Relaxed structures: Ag2Cu2OS

A uniaxial stress strained Ag2Cu2OS along [100]. Positive strain is tensile. Indices refer to the conventional cell of the ordered crystal (Cmm2). The atoms and the rest of the lattice relaxed, so that the only stress is the imposed one.

Ag2Cu2OS (Cmm2), -1% uniaxial strain along [100], relaxed in PBE (VASP):
{"group": "Cmm2", "cell": {"a": 6.237, "b": 7.717, "c": 4.761}, "sites": [["Ag", "4e", 0, 0.2386, 0.2358], ["Cu", "4d", 0.2309, 0, 0.7643], ["O", "2a", 0, 0, 0.0074], ["S", "2b", 0, 0.5, 0.4925]]}

Ag2Cu2OS (Cmm2), -2% uniaxial strain along [100], relaxed in PBE (VASP):
{"group": "Cmm2", "cell": {"a": 6.174, "b": 7.735, "c": 4.789}, "sites": [["Ag", "4e", 0, 0.2385, 0.2358], ["Cu", "4d", 0.231, 0, 0.7644], ["O", "2a", 0, 0, 0.0099], ["S", "2b", 0, 0.5, 0.4898]]}

Ag2Cu2OS (Cmm2), -3% uniaxial strain along [100], relaxed in PBE (VASP):
{"group": "Cmm2", "cell": {"a": 6.111, "b": 7.745, "c": 4.824}, "sites": [["Ag", "4e", 0, 0.2383, 0.2361], ["Cu", "4d", 0.2312, 0, 0.7645], ["O", "2a", 0, 0, 0.0116], ["S", "2b", 0, 0.5, 0.4873]]}

Ag2Cu2OS (Cmm2), -3% uniaxial strain along [100], other dimensions held, relaxed in PBE (VASP):
{"group": "Cmm2", "cell": {"a": 6.111, "b": 7.7, "c": 4.732}, "sites": [["Ag", "4e", 0, 0.2387, 0.2356], ["Cu", "4d", 0.2313, 0, 0.7645], ["O", "2a", 0, 0, 0.0134], ["S", "2b", 0, 0.5, 0.4863]]}
